Orthorhombic InB5P6 from first principles

This crystal was modelled from AlB5N6 (Amm2; itself made from BN by substitution) by replacing N by P, then replacing Al by In.

How was it computed?
The geometry is from PBE+D3(BJ) (420 eV cutoff) under symmetry constraints. Values from r2SCAN+rVV10 follow a separate relaxation.

Computing times, on virtual CPUs of a shared Intel Xeon (Granite Rapids) server
Method | k-points | One run
PBE+D3(BJ) | 10×10×5 | 3.1 min on 1 CPU
r2SCAN+rVV10 | 10×10×5 | 2.1 min on 1 CPU
One run is the wall time to compute the 12-atom cell from scratch, at fixed geometry with those k-points, plus any analysis of its bands, orbitals and charges, which differs between methods.

A machine-learned potential finds that this structure, once disturbed, distorts and gains at least 235 meV per atom. The density of states is a broadened average over interpolated bands, and can be 20% or more from the value at the Fermi level itself. The formation energy's elemental references include orthorhombic P.

Where are the atoms?
The crystal is orthorhombic, Amm2 (No. 38), with a = 6.849 Å, b = 3.295 Å, c = 17.921 Å. Its sites are B 2b (1/2, 0, 0.0127), 2a (0, 0, 0.9978), 2b (1/2, 0, 0.6562), 2a (0, 0, 0.6636), 2a (0, 0, 0.3300); P 2a (0, 0, 0.5535), 2b (1/2, 0, 0.1120), 2a (0, 0, 0.2196), 2b (1/2, 0, 0.7545), 2a (0, 0, 0.8870), 2b (1/2, 0, 0.4699); In 2b (1/2, 0, 0.3431).

What does the calculation predict?
Formation energy (eV/atom): PBE+D3(BJ) gives 0.290, r2SCAN+rVV10 gives 0.208
Volume per atom (Å³): PBE+D3(BJ) gives 16.85, r2SCAN+rVV10 gives 17.74
Density of states within 0.4 eV of E_F (states/eV per atom): PBE+D3(BJ) gives 0.10, r2SCAN+rVV10 gives 0.09

It has no band gap in PBE+D3(BJ), and the states at the Fermi level are mainly P p and B p.

What is known of its stability?
In PBE+D3(BJ) it is unstable against its elements.